Relaxed structures: AgRu

Films of AgRu with (11-20) faces were cut to different thicknesses. Each has the bulk's composition, and bare surfaces. The in-plane lattice was held at the bulk's, and all atoms relaxed.

The (11-20) surface of AgRu (P-6m2), 4.0 Å film, relaxed in PBEsol (GPAW):
6
Lattice="4.7244 0 0 0 4.6784 0 0 0 15.6988" pbc="T T F"
Ag 0 2.272 6.412
Ru 2.362 0.874 6.724
Ru 2.362 3.175 7.849
Ag 0 4.569 7.849
Ru 2.362 0.874 8.975
Ag 0 2.272 9.287

The (11-20) surface of AgRu (P-6m2), 4.0 Å film, relaxed in PBE (VASP):
6
Lattice="4.8258 0 0 0 4.7319 0 0 0 15.6988" pbc="T T F"
Ag 0 2.291 6.362
Ru 2.413 0.894 6.729
Ru 2.413 3.212 7.849
Ag 0 4.613 7.849
Ru 2.413 0.894 8.97
Ag 0 2.291 9.336

The (11-20) surface of AgRu (P-6m2), 5.4 Å film, relaxed in PBEsol (GPAW):
8
Lattice="4.7244 0 0 0 4.6784 0 0 0 17.0482" pbc="T T F"
Ag 0 2.19 6.365
Ru 2.362 0.951 7.17
Ru 2.362 3.254 7.517
Ag 0 4.522 7.753
Ag 0 2.183 9.295
Ru 2.362 0.914 9.531
Ru 2.362 3.29 9.878
Ag 0 4.529 10.683

The (11-20) surface of AgRu (P-6m2), 5.4 Å film, relaxed in PBE (VASP):
8
Lattice="4.8258 0 0 0 4.7319 0 0 0 17.0482" pbc="T T F"
Ag 0 2.203 6.302
Ru 2.413 0.977 7.199
Ru 2.413 3.296 7.508
Ag 0 4.565 7.708
Ag 0 2.199 9.34
Ru 2.413 0.93 9.54
Ru 2.413 3.343 9.849
Ag 0 4.569 10.746

The (11-20) surface of AgRu (P-6m2), 6.7 Å film, relaxed in PBEsol (GPAW):
10
Lattice="4.7244 0 0 0 4.6784 0 0 0 18.3976" pbc="T T F"
Ag 0 2.282 6.331
Ru 2.362 0.986 6.848
Ag 0 4.589 7.687
Ru 2.362 3.16 7.839
Ru 2.362 0.663 9.199
Ag 0 2.253 9.199
Ru 2.362 3.16 10.558
Ag 0 4.589 10.711
Ru 2.362 0.986 11.549
Ag 0 2.282 12.066

The (11-20) surface of AgRu (P-6m2), 6.7 Å film, relaxed in PBE (VASP):
10
Lattice="4.8258 0 0 0 4.7319 0 0 0 18.3976" pbc="T T F"
Ag 0 2.298 6.247
Ru 2.413 1.031 6.858
Ag 0 4.632 7.636
Ru 2.413 3.194 7.838
Ru 2.413 0.659 9.199
Ag 0 2.267 9.199
Ru 2.413 3.194 10.56
Ag 0 4.632 10.761
Ru 2.413 1.031 11.54
Ag 0 2.298 12.15

The (11-20) surface of AgRu (P-6m2), 8.1 Å film, relaxed in PBEsol (GPAW):
12
Lattice="4.7244 0 0 0 4.6784 0 0 0 19.7469" pbc="T T F"
Ag 0 2.293 6.28
Ru 2.362 1.067 7.032
Ag 0 4.601 7.61
Ru 2.362 3.307 7.759
Ag 0 2.206 9.1
Ru 2.362 0.561 9.407
Ru 2.362 2.9 10.34
Ag 0 4.545 10.647
Ru 2.362 0.968 11.988
Ag 0 2.262 12.137
Ru 2.362 3.407 12.715
Ag 0 4.633 13.467

The (11-20) surface of AgRu (P-6m2), 8.1 Å film, relaxed in PBE (VASP):
12
Lattice="4.8258 0 0 0 4.7319 0 0 0 19.7469" pbc="T T F"
Ag 0 2.302 6.175
Ru 2.413 1.111 7.051
Ag 0 4.644 7.527
Ru 2.413 3.357 7.747
Ag 0 2.22 9.077
Ru 2.413 0.562 9.421
Ru 2.413 2.928 10.326
Ag 0 4.585 10.67
Ru 2.413 0.991 12
Ag 0 2.278 12.22
Ru 2.413 3.477 12.696
Ag 0 4.668 13.572
